Ca2AuAsO6 (C2/m)

Ca2AuAsO6 was modelled from Sr2AuBiO6 (C2/m) by replacing Bi by As, then replacing Sr by Ca.

Structure relaxed by HSE06 in the program VASP. Also run on that structure: LAK (VASP). Relaxed separately: r2SCAN (VASP) and the machine-learned potential MACE-MPA-0.

Computing times, on virtual CPUs of a shared AMD EPYC server
Method | k-points | One run
HSE06 (VASP) | 3×3×3 | 6.4 min on 16 CPUs
r2SCAN (VASP) | 5×5×5 | 6 min on 1 CPU
LAK (VASP) | 5×5×5 | 7.9 min on 1 CPU
RS-DDH (VASP) | 3×3×3 | 3 min on 16 CPUs
MACE-MPA-0 | n/a | under 1 s on 1 CPU
One run is the wall time to compute the 10-atom cell from scratch, at fixed geometry with those k-points, plus any analysis of its bands, orbitals and charges, which differs between methods. One run of RS-DDH (VASP) leaves out the run for its permittivity. Semilocal runs correct the energies, forces and stresses of HSE06 (VASP) for a coarse k-mesh, and a single run's time leaves them out.

The HSE06 k-mesh is coarse, which can put its gap about 0.05 eV off.

Property | Method and value
Band gap (eV) | HSE06 gives 3.59, r2SCAN gives 2.24, LAK gives 2.47
Formation energy (eV/atom) | HSE06 gives −1.783, r2SCAN gives −1.958, MACE-MPA-0 gives −1.866
Volume per atom (Å³) | HSE06 gives 12.19, r2SCAN gives 12.23, MACE-MPA-0 gives 12.92
Harmonic-mean hole mass (m_e) | r2SCAN gives 3.84

In HSE06 the gap is nearly direct.

At 0 K, MACE-MPA-0 finds almost no stiffness against one strain.

The crystal is monoclinic (C2/m). Its primitive cell in fractional coordinates:
a, b, c = 5.791, 5.791, 4.929 Å; α, β, γ = 110.3°, 110.3°, 53.15°
O 0.1676 0.1676 0.2864
O 0.8324 0.8324 0.7136
O 0.828 0.3272 0.8277
O 0.172 0.6728 0.1723
O 0.6728 0.172 0.1723
O 0.3272 0.828 0.8277
Ca 0.2597 0.2597 0.7838
Ca 0.7403 0.7403 0.2162
Au 0.5 0.5 0.5
As 0 0 0

Ca has 5 O at 2.26 to 2.38 Å; As has 6 O at 1.76 to 1.89 Å; Au has 4 O at 1.98 Å.